Relaxed structures: Hf2Sn2S7Se

One point defect at a time was put into Hf2Sn2S7Se: S vacancy (site 6 of 7); S vacancy (site 7 of 7); Se-on-Sn antisite (next to 6 S). The perfect cell has 24 atoms. Its lattice was held, and the atoms relaxed.

A neutral S vacancy (site 6 of 7) in Hf2Sn2S7Se (Pm), 24-atom cell, relaxed in r2SCAN+D3(BJ):
23
Lattice="0 -7.3109 0 6.4166 3.6554 -0.0058 -0.0119 3.6554 11.9965" pbc="T T T"
S 1.09 -1.828 2.941
S 1.075 -5.483 2.975
S 4.312 -3.64 2.972
S 4.312 -0.015 2.972
Hf 2.165 -3.666 4.347
Hf 2.165 0.011 4.347
Sn 5.327 1.828 4.436
Sn 5.311 -1.828 4.487
S 3.102 -1.828 5.842
S 3.134 1.828 5.833
Se 0.005 -3.641 6.026
Se 0.005 -0.015 6.026
S 5.191 5.483 8.801
S 5.196 1.828 9.046
S 2.031 0.123 9.283
S 2.031 3.533 9.283
Hf 4.325 -0.165 10.238
Hf 4.325 3.82 10.238
Sn 1.054 -1.828 10.567
Sn 1.605 1.828 11.461
S 6.229 0.073 11.939
S 6.229 3.583 11.939
S 3.33 5.483 11.886

A neutral S vacancy (site 6 of 7) in Hf2Sn2S7Se (Pm), 24-atom cell, relaxed in rVV10:
23
Lattice="0 -7.426 0 6.5496 3.713 -0.0088 -0.0179 3.713 11.8181" pbc="T T T"
S 1.153 -1.856 2.832
S 1.135 -5.569 2.883
S 4.411 -3.685 2.887
S 4.411 -0.028 2.887
Hf 2.24 -3.742 4.237
Hf 2.24 0.029 4.237
Sn 5.44 1.856 4.388
Sn 5.404 -1.856 4.489
S 3.135 -1.856 5.784
S 3.192 1.856 5.774
Se 0.078 -3.684 5.99
Se 0.078 -0.029 5.99
S 5.332 5.569 8.579
S 5.254 1.856 8.821
S 2.078 0.148 9.153
S 2.078 3.565 9.153
Hf 4.418 -0.17 10.005
Hf 4.418 3.883 10.005
Sn 1.104 -1.856 10.419
Sn 1.472 1.856 11.527
S 3.435 5.569 11.709
S 6.242 0.137 11.802
S 6.242 3.576 11.802

A neutral S vacancy (site 7 of 7) in Hf2Sn2S7Se (Pm), 24-atom cell, spin-polarized, relaxed in r2SCAN+D3(BJ):
23
Lattice="0 -7.3109 0 6.4166 3.6554 -0.0058 -0.0119 3.6554 11.9965" pbc="T T T"
S 1.182 -5.483 2.972
S 0.787 -1.828 2.956
S 4.269 -3.628 3.085
S 4.269 -0.028 3.085
Hf 2.048 -3.502 4.148
Hf 2.048 -0.154 4.148
Sn 5.304 -1.828 4.546
Sn 5.177 1.828 4.97
S 3.058 -1.828 5.798
Se 0.284 -3.803 6.107
Se 0.284 0.147 6.107
S 2.17 0.005 9.058
S 5.308 1.828 9.055
S 2.17 3.651 9.058
S 5.311 5.483 9.073
Sn 1.078 -1.828 10.48
Hf 4.289 -0.003 10.525
Sn 1.081 1.828 10.497
Hf 4.289 3.659 10.525
S 0.014 -3.647 11.942
S 0.014 -0.008 11.942
S 3.243 5.483 11.949
S 3.24 1.828 11.954

A neutral S vacancy (site 7 of 7) in Hf2Sn2S7Se (Pm), 24-atom cell, spin-polarized, relaxed in rVV10:
23
Lattice="0 -7.426 0 6.5496 3.713 -0.0088 -0.0179 3.713 11.8181" pbc="T T T"
S 3.34 -1.856 -0.003
S 0.783 -1.856 2.843
S 1.21 -5.569 2.875
S 4.325 -3.717 3.043
S 4.325 0.004 3.043
Hf 2.06 -3.555 4.038
Hf 2.06 -0.158 4.038
Sn 5.36 -1.856 4.521
Sn 5.357 1.856 4.985
S 3.068 -1.856 5.744
Se 0.37 -3.901 6.086
Se 0.37 0.188 6.086
S 2.242 0.015 8.868
S 5.368 1.856 8.861
S 2.242 3.698 8.868
S 5.389 5.569 8.902
Sn 1.078 -1.856 10.267
Sn 1.101 1.856 10.332
Hf 4.375 -0.011 10.384
Hf 4.375 3.724 10.384
S 0.001 -3.693 11.793
S 0.001 -0.02 11.793
S 3.313 5.569 11.796

A neutral Se-on-Sn antisite (next to 6 S) in Hf2Sn2S7Se (Pm), 24-atom cell, relaxed in r2SCAN+D3(BJ):
24
Lattice="0 -7.3109 0 6.4166 3.6554 -0.0058 -0.0119 3.6554 11.9965" pbc="T T T"
S 1.071 -5.483 3.002
S 4.315 -3.651 3.011
S 1.072 -1.828 3.005
S 4.315 -0.005 3.011
Hf 2.156 -3.656 4.378
Hf 2.156 0 4.378
Sn 5.32 -1.828 4.509
Sn 5.32 1.828 4.503
S 3.117 -1.828 5.879
S 3.117 1.828 5.873
Se -0.002 -3.654 6.071
Se -0.002 -0.002 6.071
S 2.135 0.015 9.089
S 5.305 1.828 9.083
S 2.135 3.64 9.089
S 5.377 5.483 9.124
Sn 1.071 -1.828 10.519
Hf 4.269 -0.004 10.509
Se 1.067 1.828 10.53
Hf 4.269 3.659 10.509
S 0.005 0.022 11.939
S 3.153 1.828 11.91
S 0.005 3.633 11.939
S 3.239 5.483 11.96

A neutral Se-on-Sn antisite (next to 6 S) in Hf2Sn2S7Se (Pm), 24-atom cell, relaxed in rVV10:
24
Lattice="0 -7.426 0 6.5496 3.713 -0.0088 -0.0179 3.713 11.8181" pbc="T T T"
S 3.348 1.856 0
S 1.117 -5.569 2.908
S 4.4 -3.699 2.927
S 1.109 -1.856 2.918
S 4.4 -0.014 2.927
Hf 2.21 -3.715 4.266
Hf 2.21 0.002 4.266
Sn 5.411 -1.856 4.495
Sn 5.413 1.856 4.47
S 3.15 -1.856 5.828
S 3.148 1.856 5.818
Se 0.043 -3.706 6.04
Se 0.043 -0.007 6.04
S 2.189 0.012 8.905
S 5.378 1.856 8.909
S 2.189 3.701 8.905
S 5.448 5.569 8.936
Hf 4.35 -0.008 10.34
Hf 4.35 3.721 10.34
Sn 1.086 -1.856 10.371
Se 1.091 1.856 10.376
S 3.215 1.856 11.767
S 6.523 3.731 11.798
S 6.523 7.408 11.798
